Relaxed structures: Nb4Cu3

In Nb4Cu3, one Cu atom in 12 was replaced by Fe, Co or Pt. All runs used one cell of 28 atoms, in which the atoms and the lattice relaxed.

Nb4Cu3 (Cmmm), relaxed in r2SCAN:
{"group": "Cmmm", "cell": {"a": 4.947, "b": 8.561, "c": 5.024}, "sites": [["Cu", "2c", 0, 0.5, 0.5], ["Cu", "4f", 0.25, 0.25, 0.5], ["Nb", "4i", 0, 0.3334, 0], ["Nb", "4k", 0, 0, 0.2401]]}

Nb4Cu3 (Cmmm), relaxed in PBEsol:
{"group": "Cmmm", "cell": {"a": 4.905, "b": 8.493, "c": 4.996}, "sites": [["Cu", "2c", 0, 0.5, 0.5], ["Cu", "4f", 0.25, 0.25, 0.5], ["Nb", "4i", 0, 0.3334, 0], ["Nb", "4k", 0, 0, 0.2406]]}

Nb4Cu3 (Cmmm), relaxed in HSE06:
{"group": "Cmmm", "cell": {"a": 4.959, "b": 8.564, "c": 5.03}, "sites": [["Cu", "2c", 0, 0.5, 0.5], ["Cu", "4f", 0.25, 0.25, 0.5], ["Nb", "4i", 0, 0.3338, 0], ["Nb", "4k", 0, 0, 0.2364]]}

Nb4Cu3 (Cmmm), relaxed in HISS:
{"group": "Cmmm", "cell": {"a": 4.959, "b": 8.578, "c": 5.017}, "sites": [["Cu", "2c", 0, 0.5, 0.5], ["Cu", "4f", 0.25, 0.25, 0.5], ["Nb", "4i", 0, 0.3336, 0], ["Nb", "4k", 0, 0, 0.2354]]}

Fe substituting for Cu in Nb4Cu3 (Cmmm), 1 in 12, relaxed in r2SCAN:
{"group": "Fmmm", "cell": {"a": 9.903, "b": 10.016, "c": 17.089}, "sites": [["Cu", "4b", 0, 0, 0.5], ["Cu", "8d", 0.25, 0, 0.25], ["Cu", "16n", 0.1247, 0, 0.1251], ["Cu", "16n", 0.1251, 0, 0.3756], ["Fe", "4a", 0, 0, 0], ["Nb", "16j", 0.25, 0.25, 0.1669], ["Nb", "16m", 0, 0.1302, 0.2504], ["Nb", "16m", 0, 0.2444, 0.0825], ["Nb", "16o", 0.2461, 0.1282, 0]]}

Fe substituting for Cu in Nb4Cu3 (Cmmm), 1 in 12, relaxed in PBEsol:
{"group": "Fmmm", "cell": {"a": 9.818, "b": 9.965, "c": 16.957}, "sites": [["Cu", "4b", 0, 0, 0.5], ["Cu", "8d", 0.25, 0, 0.25], ["Cu", "16n", 0.1245, 0, 0.1251], ["Cu", "16n", 0.1253, 0, 0.3756], ["Fe", "4a", 0, 0, 0], ["Nb", "16j", 0.25, 0.25, 0.1668], ["Nb", "16m", 0, 0.1299, 0.2505], ["Nb", "16m", 0, 0.2449, 0.0829], ["Nb", "16o", 0.2459, 0.1281, 0]]}

Fe substituting for Cu in Nb4Cu3 (Cmmm), 1 in 12, relaxed in HSE06:
{"group": "Fmmm", "cell": {"a": 9.915, "b": 10.008, "c": 17.141}, "sites": [["Cu", "4b", 0, 0, 0.5], ["Cu", "8d", 0.25, 0, 0.25], ["Cu", "16n", 0.125, 0, 0.3759], ["Cu", "16n", 0.1254, 0, 0.1252], ["Fe", "4a", 0, 0, 0], ["Nb", "16j", 0.25, 0.25, 0.1672], ["Nb", "16m", 0, 0.1318, 0.2501], ["Nb", "16m", 0, 0.2424, 0.0822], ["Nb", "16o", 0.2449, 0.1292, 0]]}

Fe substituting for Cu in Nb4Cu3 (Cmmm), 1 in 12, relaxed in HISS:
{"group": "Fmmm", "cell": {"a": 9.881, "b": 9.988, "c": 17.232}, "sites": [["Cu", "4b", 0, 0, 0.5], ["Cu", "8d", 0.25, 0, 0.25], ["Cu", "16n", 0.125, 0, 0.3758], ["Cu", "16n", 0.1258, 0, 0.1255], ["Fe", "4a", 0, 0, 0], ["Nb", "16j", 0.25, 0.25, 0.1672], ["Nb", "16m", 0, 0.1322, 0.2499], ["Nb", "16m", 0, 0.2441, 0.0829], ["Nb", "16o", 0.2449, 0.1299, 0]]}

Co substituting for Cu in Nb4Cu3 (Cmmm), 1 in 12, relaxed in r2SCAN:
{"group": "Fmmm", "cell": {"a": 9.893, "b": 10.024, "c": 17.085}, "sites": [["Co", "4a", 0, 0, 0], ["Cu", "4b", 0, 0, 0.5], ["Cu", "8d", 0.25, 0, 0.25], ["Cu", "16n", 0.1244, 0, 0.1248], ["Cu", "16n", 0.1254, 0, 0.3755], ["Nb", "16j", 0.25, 0.25, 0.1667], ["Nb", "16m", 0, 0.1302, 0.2504], ["Nb", "16m", 0, 0.2455, 0.0828], ["Nb", "16o", 0.2463, 0.1286, 0]]}

Co substituting for Cu in Nb4Cu3 (Cmmm), 1 in 12, relaxed in PBEsol:
{"group": "Fmmm", "cell": {"a": 9.806, "b": 9.971, "c": 16.959}, "sites": [["Co", "4a", 0, 0, 0], ["Cu", "4b", 0, 0, 0.5], ["Cu", "8d", 0.25, 0, 0.25], ["Cu", "16n", 0.1244, 0, 0.1248], ["Cu", "16n", 0.1254, 0, 0.3755], ["Nb", "16j", 0.25, 0.25, 0.1667], ["Nb", "16m", 0, 0.1299, 0.2505], ["Nb", "16m", 0, 0.2459, 0.083], ["Nb", "16o", 0.2462, 0.1284, 0]]}

Co substituting for Cu in Nb4Cu3 (Cmmm), 1 in 12, relaxed in HSE06:
{"group": "Fmmm", "cell": {"a": 9.911, "b": 10.019, "c": 17.113}, "sites": [["Co", "4a", 0, 0, 0], ["Cu", "4b", 0, 0, 0.5], ["Cu", "8d", 0.25, 0, 0.25], ["Cu", "16n", 0.1246, 0, 0.1246], ["Cu", "16n", 0.1254, 0, 0.3756], ["Nb", "16j", 0.25, 0.25, 0.1669], ["Nb", "16m", 0, 0.132, 0.2501], ["Nb", "16m", 0, 0.2441, 0.0824], ["Nb", "16o", 0.2453, 0.1296, 0]]}

Co substituting for Cu in Nb4Cu3 (Cmmm), 1 in 12, relaxed in HISS:
{"group": "Fmmm", "cell": {"a": 9.91, "b": 9.989, "c": 17.141}, "sites": [["Co", "4a", 0, 0, 0], ["Cu", "4b", 0, 0, 0.5], ["Cu", "8d", 0.25, 0, 0.25], ["Cu", "16n", 0.1249, 0, 0.1244], ["Cu", "16n", 0.1252, 0, 0.3756], ["Nb", "16j", 0.25, 0.25, 0.1671], ["Nb", "16m", 0, 0.1323, 0.2498], ["Nb", "16m", 0, 0.2445, 0.0823], ["Nb", "16o", 0.2455, 0.13, 0]]}

Pt substituting for Cu in Nb4Cu3 (Cmmm), 1 in 12, relaxed in r2SCAN:
{"group": "Fmmm", "cell": {"a": 9.936, "b": 10.056, "c": 17.185}, "sites": [["Cu", "4b", 0, 0, 0.5], ["Cu", "8d", 0.25, 0, 0.25], ["Cu", "16n", 0.1249, 0, 0.3753], ["Cu", "16n", 0.1268, 0, 0.1276], ["Nb", "16j", 0.25, 0.25, 0.1669], ["Nb", "16m", 0, 0.1305, 0.2509], ["Nb", "16m", 0, 0.2493, 0.0843], ["Nb", "16o", 0.2488, 0.1297, 0.5], ["Pt", "4a", 0, 0, 0]]}

Pt substituting for Cu in Nb4Cu3 (Cmmm), 1 in 12, relaxed in PBEsol:
{"group": "Fmmm", "cell": {"a": 9.848, "b": 10.002, "c": 17.062}, "sites": [["Cu", "4b", 0, 0, 0.5], ["Cu", "8d", 0.25, 0, 0.25], ["Cu", "16n", 0.1249, 0, 0.3753], ["Cu", "16n", 0.1268, 0, 0.1277], ["Nb", "16j", 0.25, 0.25, 0.1668], ["Nb", "16m", 0, 0.1302, 0.251], ["Nb", "16m", 0, 0.2495, 0.0845], ["Nb", "16o", 0.2487, 0.1295, 0.5], ["Pt", "4a", 0, 0, 0]]}

Pt substituting for Cu in Nb4Cu3 (Cmmm), 1 in 12, relaxed in HSE06:
{"group": "Fmmm", "cell": {"a": 9.96, "b": 10.054, "c": 17.196}, "sites": [["Cu", "4b", 0, 0, 0.5], ["Cu", "8d", 0.25, 0, 0.25], ["Cu", "16n", 0.125, 0, 0.3754], ["Cu", "16n", 0.1266, 0, 0.1274], ["Nb", "16j", 0.25, 0.25, 0.167], ["Nb", "16m", 0, 0.1324, 0.2508], ["Nb", "16m", 0, 0.2478, 0.084], ["Nb", "16o", 0.2497, 0.1308, 0.5], ["Pt", "4a", 0, 0, 0]]}

Pt substituting for Cu in Nb4Cu3 (Cmmm), 1 in 12, relaxed in HISS:
{"group": "Fmmm", "cell": {"a": 9.976, "b": 10.025, "c": 17.185}, "sites": [["Cu", "4b", 0, 0, 0.5], ["Cu", "8d", 0.25, 0, 0.25], ["Cu", "16n", 0.1249, 0, 0.3754], ["Cu", "16n", 0.1266, 0, 0.1273], ["Nb", "16j", 0.25, 0.25, 0.167], ["Nb", "16m", 0, 0.133, 0.2507], ["Nb", "16m", 0, 0.2475, 0.0837], ["Nb", "16o", 0.2498, 0.1312, 0.5], ["Pt", "4a", 0, 0, 0]]}
